In5Au2Sb7 (R3m)

In5Au2Sb7 was modelled from In5Ga2Sb7 (R3m; itself made from InSb by substitution) by replacing Ga by Au.

Method
PBEsol: plane-wave DFT (VASP), gave the structure
MACE-MPA-0: machine-learned potential, relaxed for itself

Computing times, on virtual CPUs of a shared server
Method | k-points | One run
PBEsol (VASP) | 7×7×7 | 4.6 min on 12 CPUs
LAK (VASP) | 7×7×7 | 23 min on 12 CPUs
MACE-MPA-0 | n/a | under 1 s on 1 CPU
One run is the wall time to compute the 14-atom cell from scratch, at fixed geometry with those k-points, plus any analysis of its bands, orbitals and charges, which differs between methods.

The density of states is a broadened average over interpolated bands, and can be 20% or more from the value at the Fermi level itself.

Structure
The crystal is trigonal (R3m). Its primitive cell in POSCAR format:
In5Au2Sb7
1.0
4.5498 0 0
-2.2749 -3.9402 0
0 2.6268 -25.4167
Au In Sb
2 5 7
Direct
0.1422 0.2844 0.4266
0.8525 0.7051 0.5576
0.0005 0.0011 0.0016
0.7171 0.4342 0.1513
0.4338 0.8676 0.3014
0.5673 0.1346 0.702
0.284 0.568 0.8519
0.0374 0.0749 0.1123
0.7539 0.5079 0.2618
0.471 0.942 0.4129
0.1775 0.355 0.5325
0.8873 0.7747 0.662
0.6044 0.2088 0.8132
0.321 0.6419 0.9629

Properties
Property | PBEsol | MACE-MPA-0
Formation energy (eV/atom) | 0.013 | −0.049
Volume per atom (Å³) | 32.55 | 34.23
Bulk modulus (GPa) | n/a | 42
Density of states within 0.4 eV of E_F (states/eV per atom) | 0.30 | n/a

It has no band gap in PBEsol.

Stability
At 0 K, MACE-MPA-0 finds no imaginary vibration in a supercell of 56 atoms.